Relaxed structures: In3Ga2P5

The amount of Te in In3Ga2P5 was varied, by putting it in place of one P atom (next to 2 Ga and 2 In) in cells of 20 and 10 atoms. In each cell the atoms and the lattice relaxed.

In3Ga2P5 (I-4m2), relaxed in r2SCAN (VASP):
{"group": "I-4m2", "cell": {"a": 4.037, "c": 28.764}, "sites": [["Ga", "4e", 0, 0, 0.2954], ["In", "2b", 0, 0, 0.5], ["In", "4e", 0, 0, 0.1061], ["P", "2c", 0, 0.5, 0.25], ["P", "4f", 0, 0.5, 0.0531], ["P", "4f", 0, 0.5, 0.6596]]}

In3Ga2P5 (I-4m2), relaxed in LDA (CP2K):
{"group": "I-4m2", "cell": {"a": 3.999, "c": 28.449}, "sites": [["Ga", "4e", 0, 0, 0.2045], ["In", "2a", 0, 0, 0], ["In", "4e", 0, 0, 0.3939], ["P", "2d", 0, 0.5, 0.75], ["P", "4f", 0, 0.5, 0.1595], ["P", "4f", 0, 0.5, 0.5531]]}

Te substituting for P (next to 2 Ga and 2 In) in In3Ga2P5 (I-4m2), 10% Te, relaxed in r2SCAN (VASP):
20
Lattice="-4.1184 4.1235 0 -4.1198 -4.1249 0 2.0599 2.0625 14.4215" pbc="T T T"
In -4.123 0.025 0.091
In -4.115 4.097 0.091
P -4.119 -2.063 1.554
P -4.119 2.061 1.597
In -2.074 -2.048 3.088
In -2.046 2.047 3.088
P -6.179 -0.001 4.562
P -2.06 0 4.609
Ga -4.144 0.001 5.839
Ga -4.093 4.122 5.839
P -4.119 -2.063 7.118
P -4.119 2.061 7.119
Ga -2.059 -1.851 8.295
Ga -2.06 1.851 8.295
P -2.06 0 9.796
Te -2.059 4.124 9.799
In -3.935 -0.003 11.523
In -0.184 0.002 11.523
P -4.119 2.061 12.981
P 0 2.062 12.987

Te substituting for P (next to 2 Ga and 2 In) in In3Ga2P5 (I-4m2), 10% Te, relaxed in PBEsol (VASP):
20
Lattice="-4.089 4.1215 0 -4.0899 -4.1224 0 2.0449 2.0612 14.3765" pbc="T T T"
In -4.093 0.026 0.096
In -4.085 4.095 0.096
P -4.09 -2.061 1.546
P -4.089 2.061 1.592
In -2.06 -2.045 3.08
In -2.029 2.045 3.08
P -6.134 -0.001 4.539
P -2.045 0 4.592
Ga -4.117 0.003 5.819
Ga -4.062 4.118 5.819
P -4.09 -2.061 7.077
P -4.089 2.061 7.083
Ga -2.046 -1.857 8.282
Ga -2.043 1.857 8.282
P -2.045 0 9.764
Te -2.044 4.122 9.764
In -3.907 -0.003 11.495
In -0.183 0.002 11.495
P -4.089 2.061 12.941
P 0 2.061 12.948

Te substituting for P (next to 2 Ga and 2 In) in In3Ga2P5 (I-4m2), 10% Te, relaxed in HSE06 (VASP):
20
Lattice="-4.1105 4.1169 0 -4.112 -4.1184 0 2.056 2.0592 14.4611" pbc="T T T"
In -4.114 0.021 0.088
In -4.108 4.095 0.088
P -4.112 -2.06 1.557
P -4.111 2.058 1.591
In -2.067 -2.047 3.085
In -2.045 2.046 3.085
P -6.167 -0.001 4.564
P -2.056 0 4.604
Ga -4.133 0.001 5.849
Ga -4.089 4.115 5.849
P -4.112 -2.06 7.139
P -4.111 2.058 7.142
Ga -2.056 -1.84 8.33
Ga -2.055 1.839 8.33
P -2.056 0 9.844
Te -2.055 4.117 9.835
In -3.933 -0.001 11.564
In -0.178 0.001 11.564
P -4.111 2.058 13.02
P 0 2.059 13.023

Te substituting for P (next to 2 Ga and 2 In) in In3Ga2P5 (I-4m2), 10% Te, relaxed in LDA (CP2K):
20
Lattice="-4.0667 4.0899 0 -4.067 -4.0902 0 2.0335 2.0451 14.286" pbc="T T T"
In -4.071 0.029 0.093
In -4.062 4.061 0.093
P -4.067 -2.045 1.534
P -4.067 2.045 1.586
In -2.051 -2.028 3.057
In -2.016 2.028 3.057
P -6.1 0 4.51
P -2.033 0 4.563
Ga -4.094 0.004 5.78
Ga -4.039 4.085 5.78
P -4.067 -2.045 7.035
P -4.067 2.045 7.042
Ga -2.035 -1.846 8.23
Ga -2.032 1.845 8.23
P -2.033 0 9.702
Te -2.033 4.09 9.709
In -3.884 -0.002 11.421
In -0.183 0.002 11.421
P -4.067 2.045 12.861
P 0 2.045 12.869

Te substituting for P (next to 2 Ga and 2 In) in In3Ga2P5 (I-4m2), 20% Te, relaxed in r2SCAN (VASP):
10
Lattice="0 -4.1877 0 -4.1743 0 0 2.0872 -2.0938 -14.795" pbc="T T T"
In -2.087 -2.094 -14.581
P -2.087 -4.188 -13.119
In 0 -4.188 -11.623
P 0 -2.094 -10.148
Ga -2.087 -2.094 -8.923
P -2.087 -4.188 -7.641
Ga 0 -4.188 -6.526
Te 0 -2.094 -4.754
In -2.087 -2.094 -2.741
P -2.087 -4.188 -1.316

Te substituting for P (next to 2 Ga and 2 In) in In3Ga2P5 (I-4m2), 20% Te, relaxed in PBEsol (VASP):
10
Lattice="0 -4.1733 0 -4.153 0 0 2.0765 -2.0866 -14.7095" pbc="T T T"
In -2.077 -2.087 -14.502
P -2.077 -4.173 -13.046
In 0 -4.173 -11.557
P 0 -2.087 -10.088
Ga -2.077 -2.087 -8.864
P -2.077 -4.173 -7.597
Ga 0 -4.173 -6.482
Te 0 -2.087 -4.726
In -2.077 -2.087 -2.728
P -2.077 -4.173 -1.312

Te substituting for P (next to 2 Ga and 2 In) in In3Ga2P5 (I-4m2), 20% Te, relaxed in LDA (CP2K):
10
Lattice="0 -4.1468 0 -4.1323 0 0 2.0662 -2.0734 -14.5856" pbc="T T T"
In -2.066 -2.073 -14.383
P -2.066 -4.147 -12.937
In 0 -4.147 -11.46
P 0 -2.073 -10.001
Ga -2.066 -2.073 -8.789
P -2.066 -4.147 -7.529
Ga 0 -4.147 -6.422
Te 0 -2.073 -4.684
In -2.066 -2.073 -2.712
P -2.066 -4.147 -1.304
